Relaxed structures: CaTiSb2

In CaTiSb2, one Ca atom in 7 was replaced by Sc, Ag or Lu. All runs used one cell of 28 atoms, in which the atoms and the lattice relaxed.

CaTiSb2 (R3m), relaxed in r2SCAN (VASP):
{"group": "R3m", "cell": {"a": 4.109, "c": 21.954}, "sites": [["Ca", "3a", 0, 0, 0.9999], ["Sb", "3a", 0, 0, 0.5713], ["Sb", "3a", 0, 0, 0.7651], ["Ti", "3a", 0, 0, 0.1699]]}

CaTiSb2 (R3m), relaxed in PBEsol (VASP):
{"group": "R3m", "cell": {"a": 4.031, "c": 21.859}, "sites": [["Ca", "3a", 0, 0, 0.9999], ["Sb", "3a", 0, 0, 0.5716], ["Sb", "3a", 0, 0, 0.7646], ["Ti", "3a", 0, 0, 0.17]]}

Sc substituting for Ca in CaTiSb2 (R3m), 1 in 7, relaxed in r2SCAN (VASP):
{"group": "R3", "cell": {"a": 10.849, "c": 21.649}, "sites": [["Ca", "9b", 0.0454, 0.2371, 0.6657], ["Ca", "9b", 0.1443, 0.7151, 0], ["Sb", "3a", 0, 0, 0.5695], ["Sb", "3a", 0, 0, 0.7643], ["Sb", "9b", 0.0454, 0.2359, 0.4325], ["Sb", "9b", 0.0487, 0.2377, 0.2379], ["Sb", "9b", 0.1489, 0.7145, 0.7618], ["Sb", "9b", 0.1503, 0.7121, 0.5744], ["Sc", "3a", 0, 0, 0.002], ["Ti", "3a", 0, 0, 0.1704], ["Ti", "9b", 0.0475, 0.2394, 0.8357], ["Ti", "9b", 0.1347, 0.7101, 0.1709]]}

Sc substituting for Ca in CaTiSb2 (R3m), 1 in 7, relaxed in PBEsol (VASP):
{"group": "R3", "cell": {"a": 10.672, "c": 21.47}, "sites": [["Ca", "9b", 0.048, 0.8107, 0.6666], ["Ca", "9b", 0.1415, 0.4301, 0.0011], ["Sb", "3a", 0, 0, 0.2361], ["Sb", "3a", 0, 0, 0.4311], ["Sb", "9b", 0.0457, 0.8176, 0.0918], ["Sb", "9b", 0.0483, 0.8162, 0.9053], ["Sb", "9b", 0.1423, 0.4318, 0.2342], ["Sb", "9b", 0.1443, 0.429, 0.4285], ["Sc", "3a", 0, 0, 0.9984], ["Ti", "3a", 0, 0, 0.8294], ["Ti", "9b", 0.0421, 0.7982, 0.4955], ["Ti", "9b", 0.1418, 0.427, 0.831]]}

Ag substituting for Ca in CaTiSb2 (R3m), 1 in 7, relaxed in r2SCAN (VASP):
{"group": "R3", "cell": {"a": 10.782, "c": 22.041}, "sites": [["Ag", "3a", 0, 0, 0.9735], ["Ca", "9b", 0.0516, 0.8086, 0.6683], ["Ca", "9b", 0.1381, 0.4209, 0.0017], ["Sb", "3a", 0, 0, 0.2382], ["Sb", "3a", 0, 0, 0.428], ["Sb", "9b", 0.0434, 0.8188, 0.0948], ["Sb", "9b", 0.0484, 0.805, 0.9027], ["Sb", "9b", 0.145, 0.4323, 0.2355], ["Sb", "9b", 0.1451, 0.4298, 0.4301], ["Ti", "3a", 0, 0, 0.8335], ["Ti", "9b", 0.0439, 0.8061, 0.4962], ["Ti", "9b", 0.1404, 0.4289, 0.8321]]}

Ag substituting for Ca in CaTiSb2 (R3m), 1 in 7, relaxed in PBEsol (VASP):
{"group": "R3", "cell": {"a": 10.523, "c": 22.032}, "sites": [["Ag", "3a", 0, 0, 0.978], ["Ca", "9b", 0.0507, 0.8077, 0.6684], ["Ca", "9b", 0.1366, 0.4195, 0.0017], ["Sb", "3a", 0, 0, 0.2394], ["Sb", "3a", 0, 0, 0.4272], ["Sb", "9b", 0.0415, 0.8255, 0.0931], ["Sb", "9b", 0.0475, 0.8053, 0.9035], ["Sb", "9b", 0.1453, 0.4303, 0.4295], ["Sb", "9b", 0.1464, 0.4359, 0.2354], ["Ti", "3a", 0, 0, 0.8336], ["Ti", "9b", 0.0412, 0.8022, 0.495], ["Ti", "9b", 0.1392, 0.4272, 0.8333]]}

Lu substituting for Ca in CaTiSb2 (R3m), 1 in 7, relaxed in r2SCAN (VASP):
{"group": "R3", "cell": {"a": 10.863, "c": 21.737}, "sites": [["Ca", "9b", 0.0456, 0.237, 0.666], ["Ca", "9b", 0.1442, 0.7146, 0], ["Lu", "3a", 0, 0, 0.0012], ["Sb", "3a", 0, 0, 0.5702], ["Sb", "3a", 0, 0, 0.7645], ["Sb", "9b", 0.0462, 0.2367, 0.4322], ["Sb", "9b", 0.0482, 0.2379, 0.2379], ["Sb", "9b", 0.1468, 0.7143, 0.7629], ["Sb", "9b", 0.1473, 0.7127, 0.5733], ["Ti", "3a", 0, 0, 0.1707], ["Ti", "9b", 0.0471, 0.2388, 0.8358], ["Ti", "9b", 0.138, 0.7116, 0.1706]]}

Lu substituting for Ca in CaTiSb2 (R3m), 1 in 7, relaxed in PBEsol (VASP):
{"group": "R3", "cell": {"a": 10.681, "c": 21.577}, "sites": [["Ca", "9b", 0.0478, 0.8107, 0.6667], ["Ca", "9b", 0.1418, 0.4296, 0.0007], ["Lu", "3a", 0, 0, 0.9992], ["Sb", "3a", 0, 0, 0.2359], ["Sb", "3a", 0, 0, 0.4297], ["Sb", "9b", 0.0463, 0.8139, 0.0932], ["Sb", "9b", 0.0477, 0.8136, 0.904], ["Sb", "9b", 0.1425, 0.4305, 0.2347], ["Sb", "9b", 0.1436, 0.4287, 0.4285], ["Ti", "3a", 0, 0, 0.8292], ["Ti", "9b", 0.0441, 0.8032, 0.4958], ["Ti", "9b", 0.142, 0.4277, 0.8308]]}
